Relaxed structures: Li2CuRhO4

One point defect at a time was put into Li2CuRhO4: Li vacancy (6-fold site); Rh vacancy; Li-on-Rh antisite. The perfect cell has 32 atoms. Its lattice was held, and the atoms relaxed.

Li2CuRhO4 (P2/m), spin-polarized, relaxed in r2SCAN:
{"group": "P2/m", "cell": {"a": 5.33, "b": 2.807, "c": 5.591, "beta": 117.0}, "sites": [["Cu", "1e", 0.5, 0.5, 0], ["Li", "1a", 0, 0, 0], ["Li", "1f", 0, 0.5, 0.5], ["O", "2m", 0.3171, 0, 0.7472], ["O", "2n", 0.2204, 0.5, 0.2754], ["Rh", "1g", 0.5, 0, 0.5]]}

Li2CuRhO4 (P2/m), spin-polarized, relaxed in PBEsol (doubtful):
{"group": "P2/m", "cell": {"a": 5.291, "b": 2.81, "c": 5.628, "beta": 117.33}, "sites": [["Cu", "1e", 0.5, 0.5, 0], ["Li", "1a", 0, 0, 0], ["Li", "1f", 0, 0.5, 0.5], ["O", "2m", 0.3259, 0, 0.7473], ["O", "2n", 0.2159, 0.5, 0.2776], ["Rh", "1g", 0.5, 0, 0.5]]}

Li2CuRhO4 (P2/m), spin-polarized, relaxed in r2SCAN+D3(BJ):
{"group": "P2/m", "cell": {"a": 5.265, "b": 2.799, "c": 5.523, "beta": 116.33}, "sites": [["Cu", "1e", 0.5, 0.5, 0], ["Li", "1a", 0, 0, 0], ["Li", "1f", 0, 0.5, 0.5], ["O", "2m", 0.3116, 0, 0.748], ["O", "2n", 0.2207, 0.5, 0.2736], ["Rh", "1g", 0.5, 0, 0.5]]}

A neutral Li vacancy (6-fold site) in Li2CuRhO4 (P2/m), 32-atom cell, spin-polarized, relaxed in r2SCAN:
{"group": "P-1", "cell": {"a": 6.256, "b": 6.363, "c": 7.741, "alpha": 91.02, "beta": 92.64, "gamma": 104.33}, "sites": [["Cu", "2i", 0.1224, 0.1269, 0.3774], ["Cu", "2i", 0.3729, 0.3687, 0.1236], ["Li", "1a", 0, 0, 0], ["Li", "1g", 0, 0.5, 0.5], ["Li", "1h", 0.5, 0.5, 0.5], ["Li", "2i", 0.252, 0.2525, 0.7544], ["Li", "2i", 0.2666, 0.7662, 0.2288], ["O", "2i", 0.0278, 0.3072, 0.9186], ["O", "2i", 0.1003, 0.8493, 0.4696], ["O", "2i", 0.149, 0.4019, 0.2765], ["O", "2i", 0.212, 0.9386, 0.8173], ["O", "2i", 0.28, 0.559, 0.6605], ["O", "2i", 0.3445, 0.099, 0.2322], ["O", "2i", 0.3956, 0.6426, 0.0227], ["O", "2i", 0.4722, 0.2026, 0.5899], ["Rh", "2i", 0.1277, 0.6268, 0.8717], ["Rh", "2i", 0.3798, 0.879, 0.6183]]}

A neutral Li vacancy (6-fold site) in Li2CuRhO4 (P2/m), 32-atom cell, spin-polarized, relaxed in PBEsol (doubtful):
{"group": "P-1", "cell": {"a": 6.29, "b": 6.342, "c": 7.719, "alpha": 91.72, "beta": 92.5, "gamma": 104.67}, "sites": [["Cu", "2i", 0.1234, 0.1262, 0.3769], ["Cu", "2i", 0.3727, 0.3683, 0.1225], ["Li", "1a", 0, 0, 0], ["Li", "1g", 0, 0.5, 0.5], ["Li", "1h", 0.5, 0.5, 0.5], ["Li", "2i", 0.2502, 0.2515, 0.753], ["Li", "2i", 0.2699, 0.7688, 0.227], ["O", "2i", 0.023, 0.3051, 0.9166], ["O", "2i", 0.1035, 0.8523, 0.474], ["O", "2i", 0.1471, 0.3979, 0.2723], ["O", "2i", 0.2129, 0.9421, 0.8212], ["O", "2i", 0.2751, 0.5542, 0.6583], ["O", "2i", 0.3508, 0.104, 0.2346], ["O", "2i", 0.3925, 0.6388, 0.0191], ["O", "2i", 0.4757, 0.2007, 0.591], ["Rh", "2i", 0.1269, 0.6265, 0.8713], ["Rh", "2i", 0.3768, 0.8766, 0.6209]]}

A neutral Li vacancy (6-fold site) in Li2CuRhO4 (P2/m), 32-atom cell, spin-polarized, relaxed in r2SCAN+D3(BJ):
{"group": "P-1", "cell": {"a": 6.192, "b": 6.346, "c": 7.685, "alpha": 90.99, "beta": 93.33, "gamma": 104.41}, "sites": [["Cu", "2i", 0.1219, 0.1266, 0.3774], ["Cu", "2i", 0.3722, 0.3685, 0.1235], ["Li", "1a", 0, 0, 0], ["Li", "1g", 0, 0.5, 0.5], ["Li", "1h", 0.5, 0.5, 0.5], ["Li", "2i", 0.2585, 0.2535, 0.7584], ["Li", "2i", 0.2626, 0.7636, 0.2316], ["O", "2i", 0.0301, 0.3074, 0.9192], ["O", "2i", 0.098, 0.8468, 0.4675], ["O", "2i", 0.1509, 0.404, 0.2792], ["O", "2i", 0.2129, 0.9403, 0.8186], ["O", "2i", 0.2831, 0.5591, 0.6623], ["O", "2i", 0.3397, 0.0955, 0.2286], ["O", "2i", 0.4004, 0.646, 0.027], ["O", "2i", 0.4713, 0.2031, 0.5888], ["Rh", "2i", 0.129, 0.6277, 0.8725], ["Rh", "2i", 0.3807, 0.8796, 0.6195]]}

A neutral Rh vacancy in Li2CuRhO4 (P2/m), 32-atom cell, spin-polarized, relaxed in r2SCAN:
{"group": "P-1", "cell": {"a": 6.256, "b": 6.363, "c": 7.741, "alpha": 91.02, "beta": 92.64, "gamma": 104.33}, "sites": [["Cu", "1a", 0, 0, 0], ["Cu", "1h", 0.5, 0.5, 0.5], ["Cu", "2i", 0.2698, 0.2541, 0.749], ["Li", "2i", 0.1013, 0.1471, 0.3735], ["Li", "2i", 0.1331, 0.6157, 0.8625], ["Li", "2i", 0.3558, 0.8572, 0.6183], ["Li", "2i", 0.3957, 0.379, 0.1398], ["O", "2i", 0.0461, 0.2873, 0.895], ["O", "2i", 0.0958, 0.8403, 0.4452], ["O", "2i", 0.1545, 0.4346, 0.2797], ["O", "2i", 0.2298, 0.9711, 0.8353], ["O", "2i", 0.321, 0.0505, 0.1919], ["O", "2i", 0.3494, 0.5435, 0.689], ["O", "2i", 0.3913, 0.6901, 0.0512], ["O", "2i", 0.4931, 0.2266, 0.5936], ["Rh", "1d", 0.5, 0, 0], ["Rh", "2i", 0.2229, 0.7355, 0.2614]]}

A neutral Rh vacancy in Li2CuRhO4 (P2/m), 32-atom cell, spin-polarized, relaxed in r2SCAN+D3(BJ):
{"group": "P-1", "cell": {"a": 6.192, "b": 6.346, "c": 7.685, "alpha": 90.99, "beta": 93.33, "gamma": 104.41}, "sites": [["Cu", "1a", 0, 0, 0], ["Cu", "1h", 0.5, 0.5, 0.5], ["Cu", "2i", 0.2696, 0.2536, 0.7473], ["Li", "2i", 0.0988, 0.1454, 0.3711], ["Li", "2i", 0.1355, 0.6165, 0.8605], ["Li", "2i", 0.3525, 0.856, 0.6157], ["Li", "2i", 0.3907, 0.379, 0.1366], ["O", "2i", 0.0523, 0.2907, 0.8989], ["O", "2i", 0.0908, 0.839, 0.4433], ["O", "2i", 0.1547, 0.4352, 0.2821], ["O", "2i", 0.2278, 0.9688, 0.8303], ["O", "2i", 0.3083, 0.0513, 0.1857], ["O", "2i", 0.3504, 0.544, 0.6896], ["O", "2i", 0.3915, 0.6897, 0.0506], ["O", "2i", 0.4918, 0.2232, 0.592], ["Rh", "1d", 0.5, 0, 0], ["Rh", "2i", 0.2213, 0.7356, 0.2597]]}

A neutral Li-on-Rh antisite in Li2CuRhO4 (P2/m), 32-atom cell, spin-polarized, relaxed in r2SCAN:
32
Lattice="2.581 -2.8069 -4.9598 -2.7485 2.8069 -5.0059 5.3295 5.6138 0.0461" pbc="T T T"
Li 5.127 5.621 -9.786
O 2.823 2.723 -8.702
O 0.324 1.459 -8.608
Li 1.207 0 -7.463
Li -1.402 1.371 -7.495
Rh 1.231 2.709 -7.494
Li 3.917 4.22 -7.397
O 2.098 1.444 -6.363
O 2.096 4.171 -6.394
O 2.089 -1.459 -6.318
O -0.372 2.767 -6.283
O 4.92 2.891 -6.177
O 4.667 5.641 -6.008
Li 2.616 -0.007 -5.094
Li 2.785 5.623 -5.073
Cu -0.084 1.403 -4.983
Cu -0.05 4.169 -5.023
Cu 5.246 1.403 -4.937
Cu 5.212 4.251 -4.897
Li 2.377 2.798 -4.847
O 0.495 2.779 -3.912
O 0.205 0.04 -3.682
O 5.583 2.878 -3.664
O 3.162 1.378 -3.606
O 3.064 6.976 -3.557
O 3.066 4.249 -3.526
Li 1.234 1.436 -2.471
Rh 3.955 2.807 -2.457
Li 1.245 4.2 -2.523
Rh 3.931 5.712 -2.425
O 4.749 4.235 -1.308
O 2.327 2.736 -1.25

A neutral Li-on-Rh antisite in Li2CuRhO4 (P2/m), 32-atom cell, spin-polarized, relaxed in PBEsol:
32
Lattice="2.5949 -2.8101 -4.9937 -2.6965 2.8101 -5.0054 5.2914 5.6202 0.0116" pbc="T T T"
Li -0.095 0.008 -9.872
O 2.811 2.765 -8.759
O 0.353 1.462 -8.635
Li 1.247 0 -7.496
Li -1.345 1.381 -7.494
Rh 1.257 2.734 -7.53
Li 3.95 4.236 -7.454
O 2.141 -1.462 -6.358
O 2.139 1.456 -6.406
O 2.14 4.183 -6.435
O -0.302 2.791 -6.318
O 4.974 2.855 -6.222
O 4.694 5.635 -6.067
Li 2.588 -0.008 -5.121
Li 2.816 5.635 -5.105
Cu -0.051 1.405 -5
Cu 5.241 1.405 -4.988
Cu -0.021 4.182 -5.039
Li 2.374 2.795 -4.883
Cu 5.21 4.249 -4.949
O 0.495 2.795 -3.921
O 0.2 0.02 -3.681
O 5.516 2.847 -3.721
O 3.098 1.39 -3.616
O 3.05 4.248 -3.552
O 3.051 6.974 -3.581
Li 1.244 1.429 -2.505
Rh 3.943 2.81 -2.491
Li 1.24 4.194 -2.534
Rh 3.932 5.696 -2.458
O 4.788 4.23 -1.366
O 2.37 2.773 -1.262

A neutral Li-on-Rh antisite in Li2CuRhO4 (P2/m), 32-atom cell, spin-polarized, relaxed in r2SCAN+D3(BJ):
32
Lattice="2.5213 -2.7989 -4.9145 -2.7435 2.7989 -4.9906 5.2648 5.5978 0.0762" pbc="T T T"
Li 5 5.605 -9.687
O 0.284 1.457 -8.561
O 2.77 2.717 -8.636
Li -1.423 1.37 -7.456
Li 1.15 0 -7.41
Rh 1.175 2.712 -7.44
Li 3.828 4.214 -7.328
O 2.015 -1.457 -6.259
O 2.026 1.441 -6.307
O 2.036 4.164 -6.328
O -0.433 2.766 -6.243
O 4.794 2.881 -6.108
O 4.579 5.624 -5.95
Li 2.564 -0.007 -5.056
Cu -0.111 1.399 -4.953
Cu -0.092 4.156 -4.985
Li 2.707 5.601 -5.012
Cu 5.154 1.399 -4.876
Li 2.335 2.796 -4.817
Cu 5.134 4.241 -4.844
O 0.463 2.772 -3.879
O 0.211 0.033 -3.662
O 3.112 1.38 -3.587
O 5.527 2.875 -3.616
O 3.007 4.232 -3.501
O 3.017 6.956 -3.522
Li 1.215 4.183 -2.501
Li 1.201 1.429 -2.449
Rh 3.893 2.799 -2.419
Rh 3.868 5.685 -2.389
O 4.674 4.218 -1.252
O 2.259 2.723 -1.222
